Relaxed structures: GaAlN2

In GaAlN2, one Al atom in 9 (site 1 of 3) was replaced by Zn or In. All runs used one cell of 36 atoms, in which the atoms and the lattice relaxed.

Zn substituting for Al (site 1 of 3) in GaAlN2 (Cm), 1 in 9, spin-polarized, relaxed in PBEsol (VASP):
36
Lattice="1.9483 0 -7.2233 -5.7867 -4.7313 -0.0083 -5.7867 4.7313 -0.0083" pbc="T T T"
Al -0.763 -1.579 -6.833
Al -6.55 0.002 -6.841
Al -0.765 1.577 -6.827
Al -3.407 -3.154 -6.43
Al -3.415 0 -6.435
Al -3.415 3.154 -6.435
N -3.527 -1.573 -5.384
N -9.314 -0.005 -5.392
N -3.524 1.577 -5.386
N -6.227 -3.154 -4.966
N -6.216 -0.007 -4.976
N -6.216 3.162 -4.976
Ga -5.225 -1.579 -4.425
Ga 0.562 0.002 -4.416
Ga -5.236 1.577 -4.425
Ga -2.133 -1.573 -4.025
Ga -7.92 -0.004 -4.033
Ga -2.146 1.577 -4.015
N -7.99 1.577 -2.958
N -8.091 -1.577 -2.905
N -2.304 0 -2.897
N -4.958 -1.5 -2.527
N -10.744 -0.077 -2.535
N -4.893 1.577 -2.501
Zn -3.96 -3.154 -1.987
Al -3.973 0 -1.987
Al -3.973 3.154 -1.987
Ga -6.648 -1.575 -1.597
Ga -0.861 -0.002 -1.589
Ga -6.638 1.577 -1.597
N -6.788 -3.154 -0.462
N -6.786 0.003 -0.462
N -6.786 3.151 -0.462
N -9.455 -1.579 -0.117
N -3.668 0.002 -0.108
N -9.439 1.577 -0.013

In substituting for Al (site 1 of 3) in GaAlN2 (Cm), 1 in 9, relaxed in PBEsol (VASP):
36
Lattice="1.958 0 -7.2545 -5.8205 -4.756 -0.0097 -5.8205 4.756 -0.0097" pbc="T T T"
N -7.53 1.585 -7.185
Al -0.766 1.585 -6.857
Al -0.754 -1.58 -6.835
Al -6.574 -0.006 -6.845
Al -3.436 0.001 -6.463
Al -3.436 3.17 -6.463
Al -3.447 -3.171 -6.422
N -3.549 -1.576 -5.4
N -9.37 -0.009 -5.41
N -3.54 1.585 -5.414
N -6.26 -3.171 -4.989
N -6.243 -0.005 -5.002
N -6.243 3.176 -5.002
Ga -5.269 -1.568 -4.471
Ga 0.552 -0.017 -4.461
Ga -5.262 1.585 -4.45
Ga -2.122 -1.564 -4.066
Ga -7.943 -0.021 -4.076
Ga -2.159 1.585 -4.034
N -7.955 1.585 -3.01
N -8.151 -1.58 -2.923
N -2.331 -0.005 -2.914
N -5.043 -1.432 -2.557
N -5.043 4.603 -2.557
N -4.909 1.585 -2.517
In -3.996 -3.171 -2.003
Al -3.999 0.026 -2.004
Al -3.999 3.144 -2.004
Ga -6.729 -1.561 -1.599
Ga -0.908 -0.024 -1.589
Ga -6.635 1.585 -1.603
N -6.814 -3.171 -0.47
N -6.831 0.013 -0.459
N -6.831 3.158 -0.459
N -9.506 -1.582 -0.123
N -3.686 -0.003 -0.113
